Crystal record: FeCoB2 (Pbcm)

FeCoB2 was modelled from NiB (Cmcm) by replacing Ni by Co, then making a 2 + 2 superlattice of Co and Fe (100) planes.

We optimised the atoms and lattice with plane-wave PBE, keeping the symmetry. For comparison we relaxed it with the machine-learned potential PET-OMat-S.

Computing times, on virtual CPUs of a shared Intel Xeon (Granite Rapids) server
Method | k-points | One run
PBE | 10×5×4 | 2.7 min on 2 CPUs
PET-OMat-S | n/a | under 1 s on 1 CPU
One run is the wall time to compute the 16-atom cell from scratch, at fixed geometry with those k-points, plus any analysis of its bands, orbitals and charges, which differs between methods.

Bulk FeCoB2 (2 + 2 superlattice) was computed with parallel spins. At its relaxed geometry under PBE, the lower of two antiparallel starts ends about 35 meV per magnetic atom lower, so the moment, gap and stability given are not the ground state's.

The crystal is orthorhombic (Pbcm). Its primitive cell in extended XYZ format, in Å:
16
Lattice="-3.0246 0 0 0 0 -5.6647 0 -7.3489 0" pbc="T T T"
B -2.268 -3.141 -0.003
B -2.268 -6.819 -1.426
B -2.268 -3.144 -2.823
B -2.268 -6.816 -4.245
B -0.756 -4.208 -0.003
B -0.756 -0.53 -1.426
B -0.756 -4.205 -2.823
B -0.756 -0.533 -4.245
Fe -2.268 -1.031 -0.001
Fe -2.268 -4.706 -4.247
Fe -0.756 -6.318 -0.001
Fe -0.756 -2.643 -4.247
Co -2.268 -4.696 -1.411
Co -2.268 -1.022 -2.838
Co -0.756 -2.653 -1.411
Co -0.756 -6.327 -2.838

Property | PBE | PET-OMat-S
Formation energy (eV/atom) | −0.360 | −0.357
Spin moment per atom (μB) | 0.25 | n/a
Volume per atom (Å³) | 7.87 | 7.88
Bulk modulus (GPa) | n/a | 270

It has no band gap in PBE, and the states at the Fermi level are mainly Fe d and Co d.

A sample of this composition has been made, with a cell that fits Pnma (Abeysinghe et al., 2023).

At 0 K, PET-OMat-S finds no imaginary vibration in a supercell of 32 atoms.